Computed properties of Pt6Al (R-3)

This crystal was derived from Cu6Al (R-3) by replacing Cu by Pt.

r2SCAN: meta-GGA DFT (VASP), gave the structure
PBEsol: plane-wave DFT (Quantum ESPRESSO), relaxed for itself
PET-OMat-S: machine-learned potential, relaxed for itself

Computing times, on virtual CPUs of a shared Intel Xeon server
Method | k-points | One run
r2SCAN (VASP) | 15×15×15 | not given
r2SCAN (GPAW) | 15×15×15 | 35 min on 8 CPUs
PBEsol (Quantum ESPRESSO) | 15×15×15 | not given
MS-PBEl (VASP) | 15×15×15 | not given
PET-OMat-S | n/a | under 1 s on 1 CPU
One run is the wall time to compute the 7-atom cell from scratch, at fixed geometry with those k-points, plus any analysis of its bands, orbitals and charges, which differs between methods.

A machine-learned potential finds that this structure, once disturbed, distorts and gains at least 113 meV per atom. The density of states is a broadened average over interpolated bands, and can be 20% or more from the value at the Fermi level itself.

The crystal is trigonal, R-3 (No. 148, hexagonal axes), with a = 11.549 Å, c = 2.772 Å. Its sites are Al 3a (0, 0, 0); Pt 18f (0.2292, 0.0439, 0.279).

At 0 K, PET-OMat-S finds it unstable against strain.

Formation energy (eV/atom): r2SCAN gives −0.257, PBEsol gives −0.227, PET-OMat-S gives −0.256
Volume per atom (Å³): r2SCAN gives 15.25, PBEsol gives 14.93, PET-OMat-S gives 15.54
Density of states at E_F (states/eV per atom): r2SCAN gives 0.77, PBEsol gives 0.84

It has no band gap in r2SCAN, and the states at the Fermi level are mainly Pt d.